Relaxed structures: ZnCo2S4

In ZnCo2S4, one S atom in 16 was replaced by P or Se. All runs used one cell of 28 atoms, in which the atoms and the lattice relaxed.

ZnCo2S4 (I41/amd), relaxed in PBE (VASP):
{"group": "I4_1/amd", "origin": 2, "cell": {"a": 6.808, "c": 9.631}, "sites": [["Co", "8c", 0, 0, 0], ["S", "16h", 0, 0.0318, 0.766], ["Zn", "4b", 0, 0.25, 0.375]]}

P substituting for S in ZnCo2S4 (I41/amd), 1 in 16, spin-polarized, relaxed in PBE (VASP):
28
Lattice="0 4.8195 -4.8195 -0.021 4.8072 4.8072 9.6356 -0.021 -0.021" pbc="T T T"
S 5.874 3.762 -3.778
Co 3.612 3.611 -3.626
S 1.362 3.464 -3.464
S 1.362 1.356 -1.355
S 3.464 3.458 -1.362
S 6.186 6.18 -1.362
Co 3.612 1.193 -1.209
Co 1.189 3.601 -1.219
Co 8.428 6.003 -1.222
S 5.874 1.041 -1.058
S 8.584 3.689 -1.13
S 1.034 5.859 -1.061
Zn 4.821 4.813 -0.006
S 3.768 1.045 1.045
S 1.034 3.758 1.04
S 8.572 5.843 1.024
Co 6.031 1.201 1.201
Co 8.428 3.597 1.183
Co 1.191 6.016 1.197
S 3.446 6.163 1.343
S 8.288 1.359 1.359
S 6.186 3.458 1.361
Zn 2.379 2.394 2.394
Zn 7.198 7.181 2.362
P 8.227 3.398 3.398
Co 6.022 3.606 3.606
S 3.699 3.753 3.753
Zn 9.592 4.773 4.773

Se substituting for S in ZnCo2S4 (I41/amd), 1 in 16, relaxed in PBE (VASP):
28
Lattice="0 4.8345 -4.8345 -0.0057 4.8289 4.8289 9.666 -0.0057 -0.0057" pbc="T T T"
Co 3.621 3.622 -3.625
S 1.38 3.465 -3.461
S 1.38 1.374 -1.37
S 3.477 3.469 -1.366
S 6.189 6.191 -1.37
Co 3.621 1.21 -1.213
Co 1.217 3.617 -1.217
Co 8.454 5.995 -1.219
S 8.61 3.738 -1.097
S 1.044 5.869 -1.062
Zn 4.836 4.83 -0.004
Zn 0.101 0.103 0.103
S 3.774 1.049 1.049
S 1.044 3.772 1.034
S 8.607 5.86 1.026
S 5.865 8.604 1.04
Co 6.034 1.201 1.201
Co 8.454 3.616 1.16
Co 1.2 6.031 1.197
S 8.296 1.37 1.37
S 6.189 3.465 1.356
S 3.464 6.189 1.354
Zn 2.397 2.408 2.408
Zn 7.23 7.218 2.384
Se 8.338 3.51 3.51
Co 5.989 3.62 3.62
S 3.741 3.773 3.773
S 5.865 5.875 3.77
